CdCu3S3Se (Amm2)

CdCu3S3Se was built from Zn4S3Se (Amm2; itself made from ZnS by substitution) by replacing 25% of the Zn by Cd in an ordered pattern, then replacing Zn by Cu.

How was it computed?
The geometry is from PBE (420 eV cutoff) under symmetry constraints. Values from the machine-learned potential PET-MAD-S 1.6 follow a separate relaxation.

Computing times, on virtual CPUs of a shared Intel Xeon (Granite Rapids) server
Method | k-points | One run
PBE | 9×6×6 | 3.1 min on 1 CPU
PET-MAD-S 1.6 | n/a | under 1 s on 1 CPU
One run is the wall time to compute the 8-atom cell from scratch, at fixed geometry with those k-points, plus any analysis of its bands, orbitals and charges, which differs between methods.

The density of states is a broadened average over interpolated bands, and can be 20% or more from the value at the Fermi level itself. The formation energy's elemental references include the S8 molecule.

Where are the atoms?
The crystal is orthorhombic, Amm2 (No. 38), with a = 3.814 Å, b = 7.732 Å, c = 10.968 Å. Its sites are S 4d (0, 0.229, 0.3650), 2b (1/2, 0, 0.6226); Cd 2a (0, 0, 0.9868); Cu 2a (0, 0, 0.5020), 4e (1/2, 0.273, 0.2548); Se 2b (1/2, 0, 0.1490).

What does the calculation predict?
Property | Method and value
Formation energy (eV/atom) | PBE gives −0.223, PET-MAD-S 1.6 gives −0.316
Volume per atom (Å³) | PBE gives 20.21, PET-MAD-S 1.6 gives 19.61
Bulk modulus (GPa) | PBE gives 67, PET-MAD-S 1.6 gives 74
Density of states at E_F (states/eV per atom) | PBE gives 0.80
Shear modulus (GPa) | PBE gives 14, PET-MAD-S 1.6 gives 14
Debye temperature from elasticity (K) | PBE gives 211, PET-MAD-S 1.6 gives 209
Highest phonon at Γ (cm⁻¹) | PBE gives 291, PET-MAD-S 1.6 gives 315

It has no band gap in PBE, and the states at the Fermi level are mainly S p, Cu d and Se p.

What is known of its stability?
At 0 K, PBE finds no imaginary vibration at the zone centre.